Relaxed structures: Cu2GeSeTe2

In Cu2GeSeTe2, one Cu atom in 12 was replaced by Mg, Zn or Pb. All runs used one cell of 36 atoms, in which the atoms and the lattice relaxed.

Cu2GeSeTe2 (Cm), relaxed in r2SCAN:
{"group": "Cm", "cell": {"a": 7.091, "b": 12.444, "c": 6.809, "beta": 90.09}, "sites": [["Cu", "4b", 0.1752, 0.1581, 0.0001], ["Cu", "4b", 0.3247, 0.3418, 0.4999], ["Ge", "2a", 0.1587, 0.5, 0.9979], ["Ge", "2a", 0.3409, 0, 0.4984], ["Se", "2a", 0.1706, 0.5, 0.6218], ["Se", "2a", 0.3297, 0, 0.1226], ["Te", "4b", 0.1663, 0.1691, 0.625], ["Te", "4b", 0.3339, 0.331, 0.1248]]}

Cu2GeSeTe2 (Cm), relaxed in PBEsol:
{"group": "Cm", "cell": {"a": 7.025, "b": 12.352, "c": 6.766, "beta": 90.13}, "sites": [["Cu", "4b", 0.176, 0.1584, 0.0001], ["Cu", "4b", 0.3238, 0.3416, 0.4999], ["Ge", "2a", 0.1596, 0.5, 0.9966], ["Ge", "2a", 0.34, 0, 0.4969], ["Se", "2a", 0.174, 0.5, 0.6193], ["Se", "2a", 0.3261, 0, 0.1199], ["Te", "4b", 0.1639, 0.1707, 0.627], ["Te", "4b", 0.3364, 0.3293, 0.1268]]}

Cu2GeSeTe2 (Cm), relaxed in HSE06:
{"group": "Cm", "cell": {"a": 7.135, "b": 12.534, "c": 6.788, "beta": 90.05}, "sites": [["Cu", "4b", 0.1745, 0.1566, 0.4997], ["Cu", "4b", 0.3254, 0.3434, 0.9995], ["Ge", "2a", 0.1593, 0.5, 0.5011], ["Ge", "2a", 0.3404, 0, 0.0015], ["Se", "2a", 0.1635, 0.5, 0.128], ["Se", "2a", 0.3367, 0, 0.6287], ["Te", "4b", 0.1696, 0.1675, 0.1208], ["Te", "4b", 0.3305, 0.3326, 0.6206]]}

Mg substituting for Cu in Cu2GeSeTe2 (Cm), 1 in 12, relaxed in r2SCAN:
36
Lattice="0.014 7.0367 6.817 -6.2216 -3.6523 6.9421 6.2387 -3.646 6.9609" pbc="T T T"
Te -2.125 -1.232 2.598
Te 2.118 -1.222 2.604
Se 0.021 2.237 2.826
Te 4.183 -2.477 6.043
Te -2.01 1.013 6.029
Se 0.017 4.696 6.032
Te -4.165 -2.474 6.053
Se 0.01 -2.415 6.083
Te 2.178 1.077 6.088
Cu -2.01 -1.41 6.899
Cu 2.033 -1.37 6.878
Ge 0.057 2.342 6.898
Te -2.149 -1.299 9.445
Te 2.171 -1.284 9.439
Te 4.181 2.262 9.447
Se 0.008 -4.841 9.545
Se 0.006 2.228 9.469
Te -4.138 2.229 9.626
Ge 0.011 -2.455 10.264
Cu 2.008 1.147 10.26
Ge 0.014 4.573 10.306
Cu 4.221 -2.461 10.432
Cu -1.919 1.095 10.364
Cu -4.191 -2.478 10.485
Se -0.11 -2.636 12.759
Te 2.127 1.189 12.841
Te -2.081 1.003 12.928
Cu -1.895 -1.393 13.829
Mg 1.876 -1.39 13.817
Cu -4.224 2.162 13.79
Cu 4.313 2.184 13.821
Ge -0.015 2.312 13.801
Ge 0.003 -4.834 14.024
Cu -1.929 1.046 17.236
Cu 1.963 1.08 17.269
Ge -0.023 -2.72 17.394

Mg substituting for Cu in Cu2GeSeTe2 (Cm), 1 in 12, relaxed in PBEsol:
36
Lattice="0.0168 6.8425 6.6847 -6.1401 -3.7008 6.9588 6.1832 -3.7064 6.9948" pbc="T T T"
Te -2.144 -1.289 2.584
Te 2.153 -1.284 2.595
Se 0.024 2.02 2.838
Te -2.046 0.887 5.991
Se 0.024 4.558 5.959
Te -4.169 -2.52 6.084
Te 4.217 -2.528 6.096
Se 0.027 -2.446 6.091
Te 2.217 0.952 6.054
Cu -1.994 -1.497 6.848
Cu 2.044 -1.461 6.844
Ge 0.055 2.193 6.835
Te 4.163 2.102 9.343
Te -2.167 -1.41 9.359
Te 2.218 -1.397 9.37
Se 0.023 2.013 9.402
Se 0.029 -4.917 9.588
Te -4.075 2.059 9.556
Ge 0.019 -2.495 10.204
Cu 2.024 1.007 10.18
Ge 0.023 4.363 10.202
Cu -1.894 0.942 10.296
Cu -4.081 -2.63 10.504
Cu 4.143 -2.619 10.469
Se -0.117 -2.795 12.61
Te 2.146 0.97 12.732
Te -2.057 0.794 12.832
Cu -4.155 1.952 13.698
Cu 4.273 1.959 13.737
Ge 0.014 2.089 13.724
Mg 1.773 -1.564 13.799
Cu -1.79 -1.546 13.774
Ge 0.036 -4.819 14.209
Cu -1.851 0.788 17.201
Cu 1.927 0.815 17.228
Ge 0.002 -2.993 17.374

Mg substituting for Cu in Cu2GeSeTe2 (Cm), 1 in 12, relaxed in HSE06:
36
Lattice="0.0108 7.0953 6.8249 -6.2541 -3.6531 6.9225 6.2712 -3.6504 6.9393" pbc="T T T"
Te -2.117 -1.239 2.636
Te 2.114 -1.237 2.643
Se 0.011 2.301 2.831
Te -4.206 -2.471 6.032
Se 0.011 -2.461 6.004
Te 4.231 -2.458 6.04
Se 0.016 4.696 6.034
Te -2.019 1.069 6.081
Te 2.17 1.133 6.131
Cu 2.041 -1.368 6.849
Cu -2.02 -1.42 6.864
Ge 0.055 2.378 6.873
Se -0.002 -4.767 9.422
Te -2.154 -1.29 9.426
Te 2.158 -1.28 9.432
Se 0.008 2.329 9.415
Te 4.237 2.262 9.479
Te -4.196 2.242 9.628
Ge 0 -2.418 10.218
Cu -1.926 1.127 10.332
Cu 2.004 1.171 10.253
Ge 0.011 4.638 10.276
Cu 4.239 -2.441 10.443
Cu -4.228 -2.457 10.485
Se -0.1 -2.659 12.7
Te -2.073 1.056 12.921
Te 2.128 1.227 12.857
Ge -0.016 2.345 13.734
Cu -1.858 -1.371 13.815
Mg 1.846 -1.368 13.796
Cu -4.25 2.218 13.798
Cu 4.348 2.25 13.827
Ge 0.019 -4.831 13.981
Cu -1.913 1.082 17.205
Cu 1.934 1.127 17.215
Ge -0.019 -2.706 17.368

Zn substituting for Cu in Cu2GeSeTe2 (Cm), 1 in 12, relaxed in r2SCAN:
36
Lattice="0.001 7.1024 6.8857 -6.2161 -3.5534 6.8873 6.2154 -3.5518 6.8875" pbc="T T T"
Te -2.11 -1.171 2.564
Te 2.105 -1.172 2.562
Se 0.008 2.331 2.643
Te -4.107 -2.396 6.021
Se 0.007 -2.377 6.033
Te 4.12 -2.376 6.014
Te -2.056 1.122 5.991
Te 2.114 1.153 6.013
Se 0.001 4.755 6.043
Cu -1.961 -1.296 6.889
Cu 1.968 -1.266 6.867
Ge 0.029 2.429 6.913
Te -2.113 -1.178 9.443
Te 2.118 -1.161 9.424
Se -0.006 -4.715 9.516
Se -0.01 2.357 9.493
Te 4.097 2.419 9.464
Te -4.117 2.401 9.552
Ge 0.012 -2.387 10.323
Cu -4.236 -2.316 10.347
Cu 4.229 -2.303 10.314
Cu -1.95 1.224 10.326
Cu 1.968 1.242 10.282
Ge -0.001 4.689 10.335
Te -2.12 1.142 12.882
Te 2.108 1.238 12.851
Se -0.041 -2.398 12.961
Ge 0.009 -4.723 13.84
Cu -1.978 -1.25 13.801
Zn 1.992 -1.216 13.809
Cu -4.243 2.289 13.774
Cu 4.267 2.312 13.783
Ge -0.042 2.412 13.807
Ge -0.05 -2.436 17.242
Cu -1.963 1.276 17.231
Cu 1.955 1.3 17.24

Zn substituting for Cu in Cu2GeSeTe2 (Cm), 1 in 12, relaxed in PBEsol:
36
Lattice="0.001 7.042 6.8177 -6.1768 -3.5301 6.8264 6.1763 -3.5287 6.8267" pbc="T T T"
Te -2.114 -1.154 2.535
Te 2.108 -1.158 2.529
Se 0.01 2.273 2.639
Te -2.055 1.093 5.929
Te -4.062 -2.397 5.961
Te 4.078 -2.376 5.953
Se 0.008 -2.33 5.995
Te 2.125 1.127 5.953
Se -0.001 4.747 5.998
Cu -1.95 -1.291 6.825
Cu 1.96 -1.264 6.803
Ge 0.031 2.404 6.85
Te 2.127 -1.145 9.33
Te -2.12 -1.166 9.35
Se -0.012 2.303 9.412
Te 4.055 2.407 9.366
Se -0.006 -4.71 9.453
Te -4.079 2.387 9.464
Ge 0.014 -2.364 10.234
Cu 4.199 -2.292 10.223
Cu -1.945 1.211 10.224
Cu 1.957 1.233 10.181
Ge -0.002 4.645 10.244
Cu -4.203 -2.309 10.254
Te 2.105 1.223 12.721
Se -0.043 -2.368 12.834
Te -2.122 1.113 12.755
Cu -4.213 2.256 13.64
Ge 0.011 -4.703 13.727
Cu -1.958 -1.25 13.67
Zn 1.98 -1.212 13.678
Cu 4.232 2.281 13.652
Ge -0.045 2.389 13.692
Ge -0.052 -2.431 17.092
Cu -1.954 1.259 17.07
Cu 1.946 1.279 17.079

Zn substituting for Cu in Cu2GeSeTe2 (Cm), 1 in 12, relaxed in HSE06:
36
Lattice="-0.0001 7.1402 6.8848 -6.2513 -3.5692 6.8843 6.2522 -3.5699 6.8848" pbc="T T T"
Te -2.092 -1.202 2.604
Te 2.09 -1.202 2.603
Se 0.004 2.405 2.594
Te -4.165 -2.384 6.032
Se 0.006 -2.436 5.991
Te 4.173 -2.363 6.03
Te -2.042 1.149 6.012
Te 2.095 1.179 6.032
Se -0.001 4.72 5.993
Cu -1.971 -1.306 6.887
Cu 1.973 -1.271 6.863
Ge 0.029 2.447 6.917
Se -0.006 -4.693 9.412
Te 2.111 -1.179 9.439
Te -2.11 -1.193 9.458
Se -0.007 2.415 9.501
Te 4.133 2.414 9.477
Te -4.151 2.399 9.557
Ge 0.009 -2.398 10.294
Cu -4.279 -2.318 10.341
Cu 4.265 -2.309 10.307
Cu -1.95 1.228 10.343
Cu 1.973 1.243 10.302
Ge 0 4.71 10.335
Se -0.026 -2.438 12.94
Te -2.136 1.165 12.912
Te 2.124 1.251 12.885
Ge 0.01 -4.733 13.821
Cu -1.981 -1.263 13.797
Zn 2.007 -1.231 13.81
Cu -4.307 2.314 13.788
Cu 4.334 2.339 13.796
Ge -0.042 2.397 13.755
Ge -0.048 -2.425 17.206
Cu -1.942 1.283 17.219
Cu 1.934 1.308 17.222

Pb substituting for Cu in Cu2GeSeTe2 (Cm), 1 in 12, relaxed in r2SCAN:
36
Lattice="0.1019 7.3528 7.2268 -6.204 -3.3523 6.8003 6.2783 -3.2736 6.9079" pbc="T T T"
Te -2.079 -1.009 2.637
Te 2.184 -0.989 2.676
Te -4.004 -2.114 5.943
Te 4.029 -2.305 5.981
Te -1.824 1.524 5.954
Se 0.043 -2.083 6.092
Te 2.157 1.513 6.093
Se 0.162 5.162 6.636
Cu -1.912 -0.88 6.891
Cu 2.028 -0.941 6.94
Ge 0.149 2.797 7.173
Se 0.036 -4.462 9.398
Te -2.062 -0.747 9.448
Te 2.212 -0.781 9.52
Se 0.169 2.712 9.716
Te 4.4 2.686 9.71
Te -4.004 2.744 10.071
Ge 0.034 -2.099 10.189
Cu -4.236 -1.899 10.285
Cu 4.445 -1.833 10.257
Cu 2.188 1.622 10.484
Cu -1.773 1.581 10.553
Ge 0.154 5.069 10.678
Se -0.629 -2.377 12.526
Te -1.928 1.652 13.137
Te 2.281 1.74 13.093
Ge -0.022 -4.511 13.657
Cu -1.939 -0.764 13.952
Pb 1.709 -1.081 14.085
Ge 0.15 2.921 14.072
Cu -3.995 2.845 14.153
Cu 4.348 2.747 14.26
Se 0.148 -4.116 16.054
Cu -1.825 1.711 17.455
Cu 2.136 1.96 17.549
Ge 0.186 -2.072 17.718

Pb substituting for Cu in Cu2GeSeTe2 (Cm), 1 in 12, relaxed in PBEsol:
36
Lattice="0.0936 7.2997 7.2068 -6.1279 -3.2742 6.7327 6.1912 -3.1978 6.8298" pbc="T T T"
Te -2.064 -0.934 2.609
Te 2.19 -0.914 2.637
Te 3.907 -2.295 5.89
Te -3.929 -2.063 5.856
Te -1.89 1.592 5.897
Te 2.161 1.539 6.038
Se 0.022 -1.97 6.054
Se 0.145 5.179 6.633
Cu -1.92 -0.789 6.815
Cu 1.994 -0.888 6.867
Ge 0.127 2.792 7.14
Se 0.027 -4.365 9.287
Te -2.042 -0.64 9.345
Te 2.239 -0.662 9.401
Te 4.378 2.7 9.647
Se 0.184 2.737 9.675
Te -3.953 2.766 9.996
Ge 0.069 -1.992 10.068
Cu -4.169 -1.79 10.204
Cu 4.42 -1.723 10.169
Cu 2.177 1.676 10.43
Cu -1.737 1.634 10.483
Ge 0.158 5.083 10.646
Se -0.786 -2.381 12.343
Te -1.935 1.672 13.03
Te 2.245 1.68 13.001
Ge -0.051 -4.449 13.539
Cu -1.799 -0.728 13.837
Pb 1.504 -1.107 14.012
Ge 0.144 2.952 13.957
Cu -3.937 2.884 14.061
Cu 4.23 2.74 14.177
Se 0.171 -3.937 15.921
Cu -1.805 1.777 17.313
Cu 2.094 2.028 17.394
Ge 0.204 -1.989 17.66

Pb substituting for Cu in Cu2GeSeTe2 (Cm), 1 in 12, relaxed in HSE06:
36
Lattice="0.1001 7.3309 7.0562 -6.2573 -3.5006 6.8031 6.3327 -3.426 6.9074" pbc="T T T"
Te -2.063 -1.095 2.697
Te 2.167 -1.08 2.694
Te -4.105 -2.23 5.942
Te 4.128 -2.445 6.027
Se 0.051 -2.282 5.992
Te -1.825 1.427 6.019
Te 2.183 1.407 6.118
Se 0.171 5.006 6.418
Cu -1.931 -1.056 6.841
Cu 2.059 -1.099 6.914
Ge 0.177 2.697 7.081
Se -6.181 -0.952 9.217
Se 0.029 -4.595 9.323
Te -2.062 -0.967 9.416
Te 2.196 -1.013 9.535
Se 0.168 2.642 9.602
Te 4.396 2.579 9.601
Te -4.028 2.614 9.856
Ge 0.021 -2.275 10.158
Cu -4.275 -2.098 10.296
Cu 4.499 -2.018 10.305
Cu -1.781 1.423 10.424
Cu 2.187 1.459 10.395
Ge 0.157 4.977 10.48
Se -0.714 -2.674 12.44
Te -1.931 1.482 13.02
Te 2.303 1.614 13.009
Ge -0.025 -4.725 13.647
Cu -1.897 -0.955 13.833
Pb 1.714 -1.22 13.868
Ge 0.139 2.74 13.872
Cu -4.081 2.667 13.967
Cu 4.479 2.569 14.122
Cu -1.84 1.488 17.301
Cu 2.122 1.7 17.343
Ge 0.166 -2.233 17.455
